Relaxed structures: Cu2ZnSiS4

A uniaxial stress strained Cu2ZnSiS4 along [100]. Positive strain is tensile. The atoms and the rest of the lattice relaxed, so that the only stress is the imposed one.

Cu2ZnSiS4 (Pc), relaxed in HSE06 (VASP):
{"group": "Pc", "cell": {"a": 6.147, "b": 6.413, "c": 9.655, "beta": 129.48}, "sites": [["Cu", "2a", 0.2432, 0.3278, 0.7488], ["Cu", "2a", 0.9987, 0.1523, 0.9986], ["S", "2a", 0.1557, 0.1778, 0.5], ["S", "2a", 0.3768, 0.3276, 0.2601], ["S", "2a", 0.6164, 0.1384, 0.9938], ["S", "2a", 0.8533, 0.3261, 0.7342], ["Si", "2a", 0.5005, 0.1743, 0.497], ["Zn", "2a", 0.7442, 0.3243, 0.2443]]}

Cu2ZnSiS4 (Pc), relaxed in PBEsol (VASP):
{"group": "Pc", "cell": {"a": 6.075, "b": 6.333, "c": 9.508, "beta": 129.7}, "sites": [["Cu", "2a", 0.2428, 0.3289, 0.7489], ["Cu", "2a", 0.9977, 0.1542, 0.998], ["S", "2a", 0.1519, 0.1739, 0.5023], ["S", "2a", 0.37, 0.3315, 0.254], ["S", "2a", 0.6189, 0.1446, 0.9916], ["S", "2a", 0.8636, 0.3265, 0.7405], ["Si", "2a", 0.5006, 0.173, 0.497], ["Zn", "2a", 0.7433, 0.3254, 0.2445]]}

Cu2ZnSiS4 (Pc), -0.5% uniaxial strain along [100], relaxed in HSE06 (VASP):
{"group": "Pc", "cell": {"a": 6.113, "b": 6.42, "c": 9.64, "beta": 129.29}, "sites": [["Cu", "2a", 0.2444, 0.3279, 0.7491], ["Cu", "2a", 0.9996, 0.1523, 0.9986], ["S", "2a", 0.1543, 0.178, 0.5], ["S", "2a", 0.3764, 0.3276, 0.2602], ["S", "2a", 0.6162, 0.1382, 0.9937], ["S", "2a", 0.8528, 0.3261, 0.7341], ["Si", "2a", 0.5007, 0.1743, 0.4971], ["Zn", "2a", 0.7444, 0.3243, 0.2439]]}

Cu2ZnSiS4 (Pc), -0.5% uniaxial strain along [100], relaxed in PBEsol (VASP):
{"group": "Pc", "cell": {"a": 6.045, "b": 6.341, "c": 9.496, "beta": 129.52}, "sites": [["Cu", "2a", 0.2439, 0.3291, 0.7491], ["Cu", "2a", 0.9986, 0.1543, 0.998], ["S", "2a", 0.1507, 0.174, 0.5023], ["S", "2a", 0.3697, 0.3314, 0.2541], ["S", "2a", 0.6185, 0.1444, 0.9916], ["S", "2a", 0.8631, 0.3265, 0.7404], ["Si", "2a", 0.5008, 0.1731, 0.4971], ["Zn", "2a", 0.7437, 0.3255, 0.2442]]}

Cu2ZnSiS4 (Pc), -0.5% uniaxial strain along [100], relaxed in r2SCAN (VASP):
{"group": "Pc", "cell": {"a": 6.078, "b": 6.375, "c": 9.557, "beta": 129.43}, "sites": [["Cu", "2a", 0.2436, 0.3285, 0.7492], ["Cu", "2a", 0.9975, 0.1542, 0.9975], ["S", "2a", 0.1532, 0.1751, 0.5017], ["S", "2a", 0.3729, 0.3297, 0.2567], ["S", "2a", 0.6175, 0.1415, 0.9926], ["S", "2a", 0.8584, 0.3269, 0.7373], ["Si", "2a", 0.5006, 0.1737, 0.497], ["Zn", "2a", 0.7451, 0.3241, 0.2448]]}

Cu2ZnSiS4 (Pc), -1% uniaxial strain along [100], relaxed in HSE06 (VASP):
{"group": "Pc", "cell": {"a": 6.082, "b": 6.424, "c": 9.623, "beta": 129.13}, "sites": [["Cu", "2a", 0.0003, 0.1526, 0.9984], ["Cu", "2a", 0.2455, 0.3281, 0.7495], ["S", "2a", 0.1531, 0.178, 0.5001], ["S", "2a", 0.3759, 0.3276, 0.2602], ["S", "2a", 0.616, 0.1382, 0.9937], ["S", "2a", 0.8525, 0.3262, 0.7341], ["Si", "2a", 0.5008, 0.1743, 0.4972], ["Zn", "2a", 0.7447, 0.3244, 0.2436]]}

Cu2ZnSiS4 (Pc), -1% uniaxial strain along [100], relaxed in PBEsol (VASP):
{"group": "Pc", "cell": {"a": 6.014, "b": 6.35, "c": 9.484, "beta": 129.35}, "sites": [["Cu", "2a", 0.245, 0.3293, 0.7494], ["Cu", "2a", 0.9994, 0.1545, 0.998], ["S", "2a", 0.1495, 0.1741, 0.5023], ["S", "2a", 0.3693, 0.3313, 0.2542], ["S", "2a", 0.6181, 0.1442, 0.9915], ["S", "2a", 0.8625, 0.3265, 0.7403], ["Si", "2a", 0.501, 0.1731, 0.4971], ["Zn", "2a", 0.7441, 0.3255, 0.2439]]}

Cu2ZnSiS4 (Pc), -1.5% uniaxial strain along [100], relaxed in HSE06 (VASP):
{"group": "Pc", "cell": {"a": 6.051, "b": 6.432, "c": 9.611, "beta": 128.95}, "sites": [["Cu", "2a", 0.0011, 0.1529, 0.9983], ["Cu", "2a", 0.2467, 0.3282, 0.7498], ["S", "2a", 0.1519, 0.178, 0.5001], ["S", "2a", 0.3755, 0.3276, 0.2603], ["S", "2a", 0.6157, 0.1379, 0.9937], ["S", "2a", 0.852, 0.3262, 0.734], ["Si", "2a", 0.5009, 0.1743, 0.4972], ["Zn", "2a", 0.7451, 0.3244, 0.2433]]}

Cu2ZnSiS4 (Pc), -1.5% uniaxial strain along [100], relaxed in PBEsol (VASP):
{"group": "Pc", "cell": {"a": 5.984, "b": 6.359, "c": 9.472, "beta": 129.17}, "sites": [["Cu", "2a", 0.0002, 0.1546, 0.9979], ["Cu", "2a", 0.2461, 0.3296, 0.7497], ["S", "2a", 0.1483, 0.1743, 0.5023], ["S", "2a", 0.3689, 0.3312, 0.2543], ["S", "2a", 0.6176, 0.1441, 0.9915], ["S", "2a", 0.862, 0.3265, 0.7402], ["Si", "2a", 0.5011, 0.1731, 0.4972], ["Zn", "2a", 0.7446, 0.3256, 0.2437]]}

Cu2ZnSiS4 (Pc), -1.5% uniaxial strain along [100], relaxed in r2SCAN (VASP):
{"group": "Pc", "cell": {"a": 6.017, "b": 6.391, "c": 9.534, "beta": 129.08}, "sites": [["Cu", "2a", 0.2455, 0.3285, 0.7496], ["Cu", "2a", 0.9997, 0.1547, 0.9978], ["S", "2a", 0.1505, 0.1751, 0.5015], ["S", "2a", 0.3724, 0.3299, 0.2571], ["S", "2a", 0.6168, 0.141, 0.9925], ["S", "2a", 0.8575, 0.3269, 0.7373], ["Si", "2a", 0.501, 0.1739, 0.4972], ["Zn", "2a", 0.7455, 0.3242, 0.2439]]}

Cu2ZnSiS4 (Pc), -1.5% uniaxial strain along [100], other dimensions held, relaxed in HSE06 (VASP):
{"group": "Pc", "cell": {"a": 6.051, "b": 6.409, "c": 9.59, "beta": 129.06}, "sites": [["Cu", "2a", 0.0008, 0.1536, 0.9982], ["Cu", "2a", 0.2459, 0.3279, 0.7497], ["S", "2a", 0.1523, 0.1775, 0.5002], ["S", "2a", 0.3754, 0.3281, 0.26], ["S", "2a", 0.6161, 0.1383, 0.9936], ["S", "2a", 0.8527, 0.3265, 0.7344], ["Si", "2a", 0.5007, 0.1744, 0.4972], ["Zn", "2a", 0.7448, 0.3242, 0.2435]]}

Cu2ZnSiS4 (Pc), -1.5% uniaxial strain along [100], other dimensions held, relaxed in PBEsol (VASP):
{"group": "Pc", "cell": {"a": 5.984, "b": 6.333, "c": 9.45, "beta": 129.28}, "sites": [["Cu", "2a", 0.2454, 0.3294, 0.7496], ["Cu", "2a", 0.9999, 0.1548, 0.9979], ["S", "2a", 0.1488, 0.1741, 0.5024], ["S", "2a", 0.3689, 0.3315, 0.254], ["S", "2a", 0.6181, 0.1444, 0.9915], ["S", "2a", 0.8626, 0.3267, 0.7406], ["Si", "2a", 0.501, 0.1731, 0.4972], ["Zn", "2a", 0.7441, 0.3254, 0.2438]]}

Cu2ZnSiS4 (Pc), -1.5% uniaxial strain along [100], other dimensions held, relaxed in r2SCAN (VASP):
{"group": "Pc", "cell": {"a": 6.017, "b": 6.369, "c": 9.511, "beta": 129.19}, "sites": [["Cu", "2a", 0.2452, 0.3295, 0.7495], ["Cu", "2a", 0.9989, 0.1548, 0.9977], ["S", "2a", 0.1509, 0.1752, 0.5016], ["S", "2a", 0.3723, 0.3296, 0.2567], ["S", "2a", 0.617, 0.1419, 0.9925], ["S", "2a", 0.8583, 0.3265, 0.7376], ["Si", "2a", 0.5008, 0.1734, 0.4971], ["Zn", "2a", 0.7453, 0.3251, 0.2441]]}
